Relaxed structures: Te

In pure Te, every Te atom was replaced by S or Se. Each began in the structure of Te, and the atoms and the lattice relaxed within its symmetry.

Te (P3121), relaxed in PBE+D4 (CP2K):
{"group": "P3_121", "cell": {"a": 4.35, "c": 5.973}, "sites": [["Te", "3b", 0, 0.7109, "1/6"]]}

S (P3121), relaxed in PBEsol (VASP):
{"group": "P3_121", "cell": {"a": 4.436, "c": 4.387}, "sites": [["S", "3b", 0, 0.8095, "1/6"]]}

S (P3121), relaxed in PBE+D4 (CP2K):
{"group": "P3_121", "cell": {"a": 4.223, "c": 4.443}, "sites": [["S", "3b", 0, 0.7989, "1/6"]]}

Se (P3121), relaxed in PBE+D4 (CP2K):
{"group": "P3_121", "cell": {"a": 4.046, "c": 5.142}, "sites": [["Se", "3b", 0, 0.7475, "1/6"]]}
